Relaxed structures: HfZr2S2Se2Te2

In HfZr2S2Se2Te2, one Zr atom in 6 (site 1 of 2) was replaced by Ti, Sb or Ta. All runs used one cell of 27 atoms, in which the atoms and the lattice relaxed.

Ti substituting for Zr (site 1 of 2) in HfZr2S2Se2Te2 (C2), 1 in 6, relaxed in r2SCAN+D3(BJ):
27
Lattice="-3.1116 -5.6597 -6.4032 -3.1116 5.6597 -6.4032 6.7158 0 -6.6584" pbc="T T T"
Te 2.488 0.023 -14.882
Te -4.048 0.02 -14.706
Se 2.442 -3.801 -14.597
Se -0.824 1.862 -14.494
S 2.449 3.769 -14.411
S -0.817 -1.888 -14.318
Hf 0.322 -3.679 -12.971
Zr 0.325 -0.033 -12.959
Zr 0.315 3.739 -12.963
S 1.484 -1.89 -11.627
Se 1.491 1.859 -11.441
Te -1.847 0.02 -11.077
Te 2.257 0.018 -8.346
Se -0.947 1.769 -7.972
S -0.94 -1.804 -7.805
Hf 0.164 -3.635 -6.488
Ti 0.164 -0.047 -6.488
Zr 0.164 3.689 -6.488
Zr -3.099 -1.921 -6.417
Hf -3.105 1.981 -6.408
Zr -3.108 5.627 -6.421
S 1.269 -1.804 -5.171
S -1.967 3.772 -5.061
Se 1.275 1.769 -5.004
Se -1.959 -3.798 -4.885
Te 4.557 0.023 -4.752
Te -1.928 0.018 -4.63

Ti substituting for Zr (site 1 of 2) in HfZr2S2Se2Te2 (C2), 1 in 6, relaxed in rVV10:
27
Lattice="-3.1456 -5.7118 -6.3921 -3.1456 5.7118 -6.3921 6.7747 0 -6.6398" pbc="T T T"
Te 2.5 0.02 -14.881
Te -4.099 0.017 -14.712
Se 2.462 -3.835 -14.602
Se -0.837 1.877 -14.503
S 2.463 3.804 -14.404
S -0.835 -1.904 -14.313
Hf 0.317 -3.708 -12.946
Zr 0.317 -0.033 -12.931
Zr 0.311 3.776 -12.94
S 1.489 -1.907 -11.578
Se 1.49 1.877 -11.379
Te -1.87 0.017 -11.022
Te 2.275 0.016 -8.364
Se -0.959 1.786 -7.992
S -0.958 -1.821 -7.812
Hf 0.161 -3.662 -6.475
Ti 0.161 -0.053 -6.475
Zr 0.161 3.72 -6.475
Zr -3.134 -1.936 -6.402
Hf -3.14 2.004 -6.395
Zr -3.141 5.679 -6.41
S 1.28 -1.821 -5.137
Se 1.281 1.786 -4.957
S -1.988 3.808 -5.028
Se -1.986 -3.835 -4.839
Te 4.597 0.02 -4.708
Te -1.952 0.016 -4.585

Sb substituting for Zr (site 1 of 2) in HfZr2S2Se2Te2 (C2), 1 in 6, relaxed in r2SCAN+D3(BJ):
27
Lattice="-3.2466 -5.7901 -6.3047 -3.2466 5.7901 -6.3047 6.6791 0 -6.3915" pbc="T T T"
Te 2.384 0.027 -14.47
Te -4.294 0.026 -14.442
Se 2.308 -3.91 -14.216
Se -1.01 1.876 -14.219
S -1.008 -1.911 -14.048
S 2.306 3.874 -14.032
Hf 0.127 -3.7 -12.679
Zr 0.13 -0.047 -12.693
Hf 3.429 2.09 -12.685
Zr 0.114 3.745 -12.656
Zr 3.427 5.743 -12.67
S 1.251 -1.916 -11.331
Se 1.248 1.88 -11.147
Te -2.075 0.026 -10.835
Te 2.343 0.017 -8.222
Se -1.117 2.002 -7.869
S -1.103 -2.022 -7.689
Hf 0.062 -3.776 -6.334
Zr -3.237 -2.046 -6.316
Sb 0.062 -0.003 -6.334
Zr 0.062 3.827 -6.334
S 1.227 -2.022 -4.978
S -2.115 3.879 -4.924
Se -2.113 -3.914 -4.753
Se 1.241 2.002 -4.799
Te 4.419 0.027 -4.588
Te -2.219 0.017 -4.445

Sb substituting for Zr (site 1 of 2) in HfZr2S2Se2Te2 (C2), 1 in 6, relaxed in rVV10:
27
Lattice="-3.2522 -5.8639 -6.2861 -3.2522 5.8639 -6.2861 6.7915 0 -6.4245" pbc="T T T"
Te 2.47 0.026 -14.504
Te -4.285 0.025 -14.438
Se 2.403 -3.968 -14.248
Se -0.961 1.899 -14.242
S -0.967 -1.936 -14.059
S 2.392 3.928 -14.048
Hf 0.192 -3.74 -12.678
Zr 0.198 -0.054 -12.695
Hf 3.538 2.124 -12.697
Zr 3.533 5.81 -12.681
Zr 0.175 3.784 -12.649
S 1.338 -1.936 -11.327
Se 1.327 1.896 -11.128
Te -2.028 0.025 -10.799
Te 2.422 0.012 -8.267
Se -1.119 2.055 -7.906
S -1.11 -2.071 -7.71
Hf 0.096 -3.815 -6.332
Zr -3.236 -2.079 -6.302
Sb 0.096 0.018 -6.332
Zr 0.096 3.874 -6.332
S 1.302 -2.071 -4.955
S -2.094 3.928 -4.892
Se 1.31 2.055 -4.759
Se -2.1 -3.965 -4.709
Te 4.513 0.026 -4.585
Te -2.231 0.012 -4.397

Ta substituting for Zr (site 1 of 2) in HfZr2S2Se2Te2 (C2), 1 in 6, relaxed in r2SCAN+D3(BJ):
27
Lattice="-3.0893 -5.6341 -6.4271 -3.0893 5.6341 -6.4271 6.6947 0 -6.6966" pbc="T T T"
Te 2.497 0.022 -14.96
Te -4.025 0.016 -14.764
Se 2.449 -3.786 -14.666
Se -0.811 1.866 -14.568
S 2.456 3.755 -14.48
S -0.8 -1.892 -14.392
Hf 3.598 1.975 -13.128
Hf 0.352 -3.659 -13.029
Zr 0.337 -0.03 -13.041
Zr 0.345 3.723 -13.02
S 1.493 -1.879 -11.677
Se 1.5 1.849 -11.491
Te -1.81 0.016 -11.124
Te 2.252 0.016 -8.403
Se -0.945 1.77 -8.033
S -0.924 -1.802 -7.865
Hf 0.172 -3.64 -6.517
Ta 0.172 -0.045 -6.517
Zr 0.172 3.687 -6.517
Zr -3.09 -1.911 -6.441
Zr -3.083 5.604 -6.42
S 1.268 -1.802 -5.169
S -1.945 3.742 -5.069
Se 1.289 1.77 -5.001
Se -1.934 -3.768 -4.893
Te 4.542 0.022 -4.77
Te -1.908 0.016 -4.63

Ta substituting for Zr (site 1 of 2) in HfZr2S2Se2Te2 (C2), 1 in 6, relaxed in rVV10:
27
Lattice="-3.1233 -5.6878 -6.4218 -3.1233 5.6878 -6.4218 6.7576 0 -6.6858" pbc="T T T"
Te 2.513 0.019 -14.973
Te -4.076 0.011 -14.782
Se 2.473 -3.821 -14.685
Se -0.823 1.882 -14.588
S 2.473 3.791 -14.485
S -0.817 -1.909 -14.4
Hf 3.623 1.999 -13.11
Hf 0.352 -3.689 -13.017
Zr 0.332 -0.031 -13.029
Zr 0.342 3.76 -13.008
S 1.502 -1.897 -11.642
Se 1.502 1.867 -11.443
Te -1.83 0.011 -11.081
Te 2.274 0.013 -8.429
Se -0.957 1.791 -8.06
S -0.942 -1.823 -7.879
Hf 0.17 -3.67 -6.51
Ta 0.17 -0.042 -6.51
Zr 0.17 3.725 -6.51
Zr -3.125 -1.928 -6.433
Zr -3.114 5.657 -6.412
S 1.282 -1.823 -5.14
Se 1.298 1.791 -4.959
S -1.966 3.779 -5.042
Se -1.96 -3.806 -4.853
Te 4.585 0.019 -4.733
Te -1.933 0.013 -4.591
